Relaxed structures: AuCrS2

In AuCrS2, every Au atom was replaced by Cu, Ag or Tl. Each began in the structure of AuCrS2, and the atoms and the lattice relaxed within its symmetry.

AgCrS2 (R-3m), spin-polarized, relaxed in PBEsol (VASP):
{"group": "R-3m", "cell": {"a": 3.447, "c": 21.621}, "sites": [["Ag", "3b", 0, 0, 0.5], ["Cr", "3a", 0, 0, 0], ["S", "6c", 0, 0, 0.3917]]}

TlCrS2 (R-3m), spin-polarized, not the ground state, unstable to distortion according to a learned potential, relaxed in PBEsol (VASP):
{"group": "R-3m", "cell": {"a": 3.36, "c": 25.732}, "sites": [["Cr", "3b", 0, 0, 0.5], ["S", "6c", 0, 0, 0.1158], ["Tl", "3a", 0, 0, 0]]}

AgCrS2 (R-3m), held on the lattice of AuCrS2, spin-polarized, relaxed in PBEsol (VASP):
{"group": "R-3m", "cell": {"a": 3.451, "c": 21.255}, "sites": [["Ag", "3a", 0, 0, 0], ["Cr", "3b", 0, 0, 0.5], ["S", "6c", 0, 0, 0.1085]]}
